Relaxed structures: MnB2

Biaxial strain was applied to MnB2 in the (11-20) plane. Positive strain is tensile. The atoms and the rest of the lattice relaxed, so that the only stress is the imposed one.

MnB2 (P6/mmm), -1.2% biaxial strain in the (11-20) plane, spin-polarized, not the ground state, relaxed in PBE:
{"group": "Cmmm", "cell": {"a": 3.001, "b": 5.105, "c": 2.897}, "sites": [["B", "4j", 0, 0.3326, 0.5], ["Mn", "2a", 0, 0, 0]]}

MnB2 (P6/mmm), -1.2% biaxial strain in the (11-20) plane, spin-polarized, not the ground state, relaxed in r2SCAN (doubtful):
{"group": "Cmmm", "cell": {"a": 3.003, "b": 5.113, "c": 3.05}, "sites": [["B", "4j", 0, 0.3321, 0.5], ["Mn", "2a", 0, 0, 0]]}

MnB2 (P6/mmm), -2.4% biaxial strain in the (11-20) plane, spin-polarized, not the ground state, relaxed in PBE:
{"group": "Cmmm", "cell": {"a": 3.018, "b": 5.043, "c": 2.862}, "sites": [["B", "4j", 0, 0.3319, 0.5], ["Mn", "2a", 0, 0, 0]]}

MnB2 (P6/mmm), -2.4% biaxial strain in the (11-20) plane, spin-polarized, not the ground state, relaxed in r2SCAN (doubtful):
{"group": "Cmmm", "cell": {"a": 3.01, "b": 5.05, "c": 3.013}, "sites": [["B", "4j", 0, 0.3316, 0.5], ["Mn", "2a", 0, 0, 0]]}

MnB2 (P6/mmm), -3.6% biaxial strain in the (11-20) plane, spin-polarized, not the ground state, relaxed in PBE:
{"group": "Cmmm", "cell": {"a": 3.037, "b": 4.981, "c": 2.827}, "sites": [["B", "4j", 0, 0.3314, 0.5], ["Mn", "2a", 0, 0, 0]]}

MnB2 (P6/mmm), -3.6% biaxial strain in the (11-20) plane, spin-polarized, not the ground state, relaxed in r2SCAN (doubtful):
{"group": "Cmmm", "cell": {"a": 3.006, "b": 4.988, "c": 2.976}, "sites": [["B", "4j", 0, 0.3314, 0.5], ["Mn", "2a", 0, 0, 0]]}

MnB2 (P6/mmm), -3.6% biaxial strain in the (11-20) plane, other dimensions held, spin-polarized, not the ground state, relaxed in PBE:
{"group": "Cmmm", "cell": {"a": 2.983, "b": 4.981, "c": 2.827}, "sites": [["B", "4j", 0, 0.3319, 0.5], ["Mn", "2a", 0, 0, 0]]}

MnB2 (P6/mmm), -3.6% biaxial strain in the (11-20) plane, other dimensions held, spin-polarized, not the ground state, relaxed in r2SCAN:
{"group": "Cmmm", "cell": {"a": 2.988, "b": 4.988, "c": 2.976}, "sites": [["B", "4j", 0, 0.3316, 0.5], ["Mn", "2a", 0, 0, 0]]}
